Crystal record: AgLaSe2 (R-3m)

AgLaSe2 was derived from AgBiSe2 (P-3m1) by replacing Bi by La.

How was it computed?
VASP relaxed the cell in r2SCAN, with PBE PAW potentials (Se, Ag, La), a 450 eV cutoff, Gaussian smearing of 0.1 eV. That geometry also served for the hybrid HSE06 (VASP). A copy was also relaxed with PBEsol (VASP).

Computing times, on virtual CPUs of a shared Intel Xeon server
Method | k-points | One run
r2SCAN (VASP) | 10×10×10 | not given
r2SCAN (GPAW) | 10×10×10 | 14 min on 2 CPUs
PBEsol (VASP) | 10×10×10 | not given
SCAN (GPAW) | 10×10×10 | 38 min on 2 CPUs
MGGAC (VASP) | 10×10×10 | not given
HSE06 (VASP) | 6×6×6 | not given
RPA@r2SCAN (VASP) | n/a | not given
One run is the wall time to compute the 4-atom cell from scratch, at fixed geometry with those k-points, plus any analysis of its bands, orbitals and charges, which differs between methods. The RPA's time for a cell covers about twenty starts of its program, on the primitive cell and several k-meshes, which count as one run.

A machine-learned potential finds that this structure, once disturbed, distorts and gains at least 57 meV per atom.

Where are the atoms?
The crystal is trigonal (R-3m). Its primitive cell in fractional coordinates:
a, b, c = 4.394, 4.394, 6.738 Å; α, β, γ = 109.03°, 109.03°, 60°
Se 0.747 0.747 0.2411
Se 0.253 0.253 0.7589
Ag 0 0 0
La 0.5 0.5 0.5

La has 6 Se at 3.01 Å; Ag has 6 Se at 2.95 Å.

What does the calculation predict?
Property | Method and value
Band gap (eV) | r2SCAN gives 2.22, HSE06 gives 2.64, PBEsol gives 1.73
Formation energy (eV/atom) | r2SCAN gives −1.462, PBEsol gives −1.214
Volume per atom (Å³) | r2SCAN gives 26.10, PBEsol gives 24.60
Harmonic-mean electron mass (m_e) | r2SCAN gives 1.004

In r2SCAN the gap is indirect; the valence edge is mainly Se p and Ag d; the conduction edge is mainly La d. WC in the program GPAW disagrees on the harmonic-mean electron mass, giving 0.202 m_e.

What is known of its stability?
At 0 K, the machine-learned potential MACE-MPA-0 finds no imaginary vibration in a supercell of 32 atoms. The RPA's numerical error is about 5 meV per atom in a crystal with a clear gap and 15 in one without, or at times three times that, so it doesn't resolve smaller differences. In RPA@r2SCAN (VASP), at the r2SCAN geometry, this crystal's formation energy from the elements is −1.364 eV/atom.